Relaxed structures: K3TaO8

In K3TaO8, one K atom in 6 (8-fold site) was replaced by Na or Rb. All runs used one cell of 24 atoms, in which the atoms and the lattice relaxed.

K3TaO8 (I-42m), relaxed in PBEsol (Quantum ESPRESSO):
{"group": "I-42m", "cell": {"a": 6.775, "c": 7.774}, "sites": [["K", "2b", 0, 0, 0.5], ["K", "4d", 0, 0.5, 0.25], ["O", "8i", 0.1405, 0.1405, 0.1901], ["O", "8i", 0.2132, 0.2132, 0.0209], ["Ta", "2a", 0, 0, 0]]}

Na substituting for K (8-fold site) in K3TaO8 (I-42m), 1 in 6, relaxed in PBEsol (Quantum ESPRESSO):
{"group": "P-42m", "cell": {"a": 6.71, "c": 7.675}, "sites": [["K", "1d", 0.5, 0.5, 0], ["K", "4m", 0, 0.5, 0.2512], ["Na", "1c", 0, 0, 0.5], ["O", "4n", 0.1389, 0.1389, 0.195], ["O", "4n", 0.2149, 0.2149, 0.0252], ["O", "4n", 0.2836, 0.2836, 0.5211], ["O", "4n", 0.3582, 0.3582, 0.6918], ["Ta", "1a", 0, 0, 0], ["Ta", "1b", 0.5, 0.5, 0.5]]}

Rb substituting for K (8-fold site) in K3TaO8 (I-42m), 1 in 6, relaxed in PBEsol (Quantum ESPRESSO):
{"group": "P-42m", "cell": {"a": 6.819, "c": 7.85}, "sites": [["K", "1d", 0.5, 0.5, 0], ["K", "4m", 0, 0.5, 0.249], ["O", "4n", 0.1415, 0.1415, 0.1866], ["O", "4n", 0.2121, 0.2121, 0.0181], ["O", "4n", 0.2889, 0.2889, 0.5209], ["O", "4n", 0.3604, 0.3604, 0.6887], ["Rb", "1c", 0, 0, 0.5], ["Ta", "1a", 0, 0, 0], ["Ta", "1b", 0.5, 0.5, 0.5]]}
